Crystal record: Sb2AlP3 (I-4m2)

This crystal was derived from In2AlP3 (I-4m2; itself made from InP by substitution) by replacing In by Sb.

How was it computed?
PBEsol: plane-wave DFT (VASP), gave the structure
PET-OMat-S: machine-learned potential, relaxed for itself

Computing times, on virtual CPUs of a shared server
Method | k-points | One run
PBEsol (VASP) | 9×9×9 | 98 s on 1 CPU
PET-OMat-S | n/a | under 1 s on 1 CPU
One run is the wall time to compute the 6-atom cell from scratch, at fixed geometry with those k-points, plus any analysis of its bands, orbitals and charges, which differs between methods.

The cell's proportions changed by 26% as it relaxed. A machine-learned potential finds that this structure, once disturbed, distorts and gains at least 160 meV per atom. The density of states is a broadened average over interpolated bands, and can be 20% or more from the value at the Fermi level itself. The formation energy's elemental references include orthorhombic P.

What does the calculation predict?
Property | PBEsol | PET-OMat-S
Formation energy (eV/atom) | 0.141 | 0.118
Volume per atom (Å³) | 24.80 | 25.98
Bulk modulus (GPa) | n/a | 53
Density of states at E_F (states/eV per atom) | 0.26 | n/a
Highest phonon at Γ (cm⁻¹) | 423 | 406

It has no band gap in PBEsol, and the states at the Fermi level are mainly P p and Sb p.

What is known of its stability?
At 0 K, PBEsol finds it unstable, with imaginary vibration at the zone centre (down to 40i cm⁻¹). In PBEsol it is unstable against its elements.

Where are the atoms?
data_Sb2AlP3
_symmetry_space_group_name_H-M 'I-4m2'
_symmetry_Int_Tables_number 119
_cell_length_a 3.816
_cell_length_b 3.816
_cell_length_c 20.441
_cell_angle_alpha 90
_cell_angle_beta 90
_cell_angle_gamma 90
loop_
_atom_site_label
_atom_site_fract_x
_atom_site_fract_y
_atom_site_fract_z
Al1 0 0 0
P1 0 0.5 0.25
P2 0.5 0 0.0671
Sb1 0 0 0.3438